Relaxed structures: In2NAs

In In2NAs, every In atom was replaced by B or Ga. Each began in the structure of In2NAs, and the atoms and the lattice relaxed within its symmetry.

In2NAs (P-4m2), relaxed in PBEsol (VASP):
{"group": "P-4m2", "cell": {"a": 3.905, "c": 5.546}, "sites": [["As", "1a", 0, 0, 0], ["In", "2g", 0, 0.5, 0.3009], ["N", "1c", 0.5, 0.5, 0.5]]}

In2NAs (P-4m2), relaxed in PBE (Quantum ESPRESSO):
{"group": "P-4m2", "cell": {"a": 3.948, "c": 5.626}, "sites": [["As", "1a", 0, 0, 0], ["In", "2g", 0, 0.5, 0.3007], ["N", "1c", 0.5, 0.5, 0.5]]}

Ga2NAs (P-4m2), relaxed in PBEsol (VASP):
{"group": "P-4m2", "cell": {"a": 3.594, "c": 5.081}, "sites": [["As", "1a", 0, 0, 0], ["Ga", "2g", 0, 0.5, 0.3033], ["N", "1c", 0.5, 0.5, 0.5]]}
